Computed properties of KLaZrSnO6 (P-421m)

This crystal was built from KLaSn2O6 (I-42m; itself made from SrTiO3 by substitution) by replacing 50% of the Sn by Zr in an ordered pattern, then rearranging the Zr and Sn atoms into a pattern of space group P-421m.

Method
The geometry is from r2SCAN (VASP, 520 eV cutoff) under symmetry constraints. Single-point runs followed with the hybrid HSE06 (VASP). Values from PBEsol (VASP) and the machine-learned potential MACE-MPA-0+D3(BJ) follow a separate relaxation.

Computing times, on virtual CPUs of a shared Intel Xeon server
Method | k-points | One run
r2SCAN (VASP) | 4×4×3 | 3.7 min on 6 CPUs
PBEsol (VASP) | 4×4×3 | 3.8 min on 4 CPUs
HSE06 (VASP) | 2×2×2 | 7.6 min on 16 CPUs
MACE-MPA-0+D3(BJ) | n/a | under 1 s on 1 CPU
One run is the wall time to compute the 20-atom cell from scratch, at fixed geometry with those k-points, plus any analysis of its bands, orbitals and charges, which differs between methods.

Properties
Property | r2SCAN | HSE06 | PBEsol | MACE-MPA-0+D3(BJ)
Band gap (eV) | 3.59 | 4.57 | 2.89 | n/a
Formation energy (eV/atom) | −2.961 | n/a | −2.762 | −2.872
Volume per atom (Å³) | 13.59 | n/a | 13.46 | 13.66
Harmonic-mean electron mass (m_e) | 0.435 | n/a | 0.439 | n/a
Harmonic-mean hole mass (m_e) | 1.40 | n/a | 1.34 | n/a

In r2SCAN the gap is direct in this ordered cell; the valence edge is mainly O p; the conduction edge is mainly Sn s and O p. mBJ in the program VASP has no result, as it failed a test of convergence.

Stability
At 0 K, MACE-MPA-0+D3(BJ) finds it unstable, with imaginary vibration at the zone centre (down to 93i cm⁻¹). In r2SCAN another ordering, of space group I-4, lies 5 meV/atom lower.

Structure
Tetragonal, P-421m (No. 113), with a = 5.723 Å, c = 8.298 Å
O 4e (0.188, 0.688, 0.026), 4e (0.198, 0.302, 0.482), 4d (0, 0, 0.253)
K 2c (1/2, 0, 0.252)
Zr 2a (0, 0, 0)
Sn 2b (0, 0, 1/2)
La 2c (0, 1/2, 0.256)

La has 4 O at 2.44 to 2.46 Å.